Relaxed structures: NaAgLi2H8N4

A uniaxial stress strained NaAgLi2H8N4 along [001]. Positive strain is tensile. Indices refer to the conventional cell of the ordered crystal (C2). The atoms and the rest of the lattice relaxed, so that the only stress is the imposed one.

NaAgLi2H8N4 (C2), +1.2% uniaxial strain along [001], relaxed in PBEsol (VASP):
{"group": "C2", "cell": {"a": 7.79, "b": 10.141, "c": 5.425, "beta": 133.9}, "sites": [["Ag", "2b", 0, 0.0198, 0.5], ["H", "4c", 0.0996, 0.4545, 0.9387], ["H", "4c", 0.1512, 0.5932, 0.8563], ["H", "4c", 0.1952, 0.6779, 0.4046], ["H", "4c", 0.1981, 0.8084, 0.5864], ["Li", "2a", 0, 0.1653, 0], ["Li", "2b", 0, 0.354, 0.5], ["N", "4c", 0.2027, 0.2592, 0.4477], ["N", "4c", 0.229, 0.5027, 0.9663], ["Na", "2a", 0, 0.8694, 0]]}

NaAgLi2H8N4 (C2), +2.4% uniaxial strain along [001], relaxed in PBEsol (VASP):
{"group": "C2", "cell": {"a": 7.829, "b": 10.081, "c": 5.49, "beta": 134.41}, "sites": [["Ag", "2b", 0, 0.9816, 0.5], ["H", "4c", 0.0979, 0.5472, 0.2638], ["H", "4c", 0.1515, 0.4062, 0.4436], ["H", "4c", 0.197, 0.3226, 0.9884], ["H", "4c", 0.1987, 0.1901, 0.8159], ["Li", "2a", 0, 0.8339, 0], ["Li", "2b", 0, 0.646, 0.5], ["N", "4c", 0.2008, 0.7405, 0.9542], ["N", "4c", 0.229, 0.4976, 0.4914], ["Na", "2a", 0, 0.13, 0]]}

NaAgLi2H8N4 (C2), +3.6% uniaxial strain along [001], relaxed in PBEsol (VASP) (doubtful):
{"group": "C2", "cell": {"a": 7.855, "b": 10.04, "c": 5.554, "beta": 134.67}, "sites": [["Ag", "2b", 0, 0.9831, 0.5], ["H", "4c", 0.0986, 0.5488, 0.2675], ["H", "4c", 0.1527, 0.4058, 0.4406], ["H", "4c", 0.199, 0.3228, 0.9906], ["H", "4c", 0.1996, 0.1889, 0.8212], ["Li", "2a", 0, 0.8328, 0], ["Li", "2b", 0, 0.646, 0.5], ["N", "4c", 0.199, 0.7401, 0.9512], ["N", "4c", 0.23, 0.498, 0.4918], ["Na", "2a", 0, 0.1295, 0]]}

NaAgLi2H8N4 (C2), +3.6% uniaxial strain along [001], other dimensions held, relaxed in PBEsol (VASP):
{"group": "C2", "cell": {"a": 7.87, "b": 10.188, "c": 5.554, "beta": 134.39}, "sites": [["Ag", "2b", 0, 0.0154, 0.5], ["H", "4c", 0.1027, 0.4488, 0.9391], ["H", "4c", 0.1521, 0.5912, 0.873], ["H", "4c", 0.1953, 0.8096, 0.5731], ["H", "4c", 0.207, 0.6789, 0.4118], ["Li", "2a", 0, 0.1727, 0], ["Li", "2b", 0, 0.357, 0.5], ["N", "4c", 0.1981, 0.2621, 0.4468], ["N", "4c", 0.2314, 0.5008, 0.9739], ["Na", "2a", 0, 0.8718, 0]]}
